Relaxed structures: Mg2STe

In Mg2STe, every Mg atom was replaced by Ca, Zn or Cd. Each began in the structure of Mg2STe, and the atoms and the lattice relaxed within its symmetry.

Ca2STe (P-6m2), relaxed in LDA (VASP):
{"group": "P-6m2", "cell": {"a": 5.023, "c": 5.877}, "sites": [["Ca", "1d", "1/3", "2/3", 0.5], ["Ca", "1e", "2/3", "1/3", 0], ["S", "1f", "2/3", "1/3", 0.5], ["Te", "1c", "1/3", "2/3", 0]]}

Zn2STe (P3m1), relaxed in LDA (VASP):
{"group": "P3m1", "cell": {"a": 3.996, "c": 6.583}, "sites": [["S", "1a", 0, 0, 0.8745], ["Te", "1c", "2/3", "1/3", 0.367], ["Zn", "1a", 0, 0, 0.5264], ["Zn", "1c", "2/3", "1/3", 0.972]]}

Cd2STe (P3m1), relaxed in LDA (VASP):
{"group": "P3m1", "cell": {"a": 4.303, "c": 7.081}, "sites": [["Cd", "1a", 0, 0, 0.525], ["Cd", "1c", "2/3", "1/3", 0.9722], ["S", "1a", 0, 0, 0.8773], ["Te", "1c", "2/3", "1/3", 0.3655]]}
